Computed properties of Ca3Ni7SiGe (R3m)

Ca3Ni7SiGe was derived from Ca3Ni7Si2 (R-3m) by replacing 50% of the Si by Ge in an ordered pattern.

Method
The geometry is from r2SCAN (our DFT code, 500 eV cutoff) under symmetry constraints. Values from the hybrid HSE06 (our DFT code) and PBEsol (our DFT code) follow a separate relaxation.

Computing times, on virtual CPUs of a shared AMD EPYC server
Method | k-points | One run
r2SCAN (our DFT code) | 7×7×7 | 2.1 min on 1 CPU
PBEsol (our DFT code) | 7×7×7 | 85 s on 1 CPU
LAK (VASP) | 7×7×7 | not given
TM (VASP) | 7×7×7 | not given
HSE06 (our DFT code) | 7×7×7 | 1.7 min on 12 CPUs
HSEsol (our DFT code) | 7×7×7 | 1.7 min on 12 CPUs
One run is the wall time to compute the 12-atom cell from scratch, at fixed geometry with those k-points, plus any analysis of its bands, orbitals and charges, which differs between methods.

The properties listed below are for a state with no moment on Ni. HSE06 tends to make a metal's bands too wide and its moments too large, so a GGA is often nearer to measurement. The density of states is a broadened average over interpolated bands, and can be 20% or more from the value at the Fermi level itself.

Structure
{"space_group": "R3m (No. 160, hexagonal axes)", "abc_angstrom": [5.184, 5.184, 22.923], "angles": [90, 90, 120], "sites": [["Ge", "3a", 0, 0, 0.3308], ["Si", "3a", 0, 0, 0.6691], ["Ca", "3a", 0, 0, 0.0003], ["Ca", "3a", 0, 0, 0.142], ["Ca", "3a", 0, 0, 0.8582], ["Ni", "3a", 0, 0, 0.4998], ["Ni", "9b", 0.0037, 0.5018, 0.0777], ["Ni", "9b", 0.1741, 0.3482, 0.2556]]}

Stability
At 0 K, PBEsol finds no imaginary vibration at the zone centre. Its r2SCAN energy of mixing from Ca3Ni7Si2 and Ca3Ni7Ge2 in the R-3m structure is +3 meV/atom.

Properties
Property | r2SCAN | HSE06 | PBEsol
Formation energy (eV/atom) | −0.331 | −0.317 | −0.390
Volume per atom (Å³) | 14.82 | 15.02 | 14.55
Bulk modulus (GPa) | 106 | n/a | 110
Density of states within 0.4 eV of E_F (states/eV per atom) | 0.55 | 0.36 | 0.59
Shear modulus (GPa) | 52 | n/a | 55

It has no band gap in r2SCAN, and the states at the Fermi level are mainly Ni d. It has none in HSE06 or HSEsol either.